Ta2NbWC4 (P-6m2)

Ta2NbWC4 was derived from Ta2NbWN4 (P-6m2; itself made from TaN by substitution) by replacing N by C.

How was it computed?
Structure relaxed by r2SCAN in the program VASP. Relaxed separately: the machine-learned potential PET-MAD-S 1.6.

Computing times, on virtual CPUs of a shared server
Method | k-points | One run
r2SCAN (VASP) | 14×14×3 | 2.3 min on 2 CPUs
PET-MAD-S 1.6 | n/a | under 1 s on 1 CPU
One run is the wall time to compute the 8-atom cell from scratch, at fixed geometry with those k-points, plus any analysis of its bands, orbitals and charges, which differs between methods.

The density of states is a broadened average over interpolated bands, and can be 20% or more from the value at the Fermi level itself. The formation energy's elemental references include diamond-cubic C.

Where are the atoms?
The crystal is hexagonal (P-6m2). Its primitive cell in POSCAR format:
Ta2NbWC4
1.0
3.0133 0 0
-1.5066 2.6096 0
0 0 11.453
C Nb Ta W
4 1 2 1
Direct
0.6667 0.3333 0.8728
0.6667 0.3333 0.1272
0.6667 0.3333 0.3811
0.6667 0.3333 0.6189
0 0 0
0 0 0.2504
0 0 0.7496
0 0 0.5

What does the calculation predict?
Method | Formation energy (eV/atom) | Volume per atom (Å³) | Bulk modulus (GPa) | Density of states at E_F (states/eV per atom)
r2SCAN | −0.254 | 11.26 | n/a | 0.62
PET-MAD-S 1.6 | −0.305 | 11.33 | 236 | n/a

It has no band gap in r2SCAN, and the states at the Fermi level are mainly Ta d and Nb d.

What is known of its stability?
At 0 K, PET-MAD-S 1.6 finds no imaginary vibration in a supercell of 32 atoms.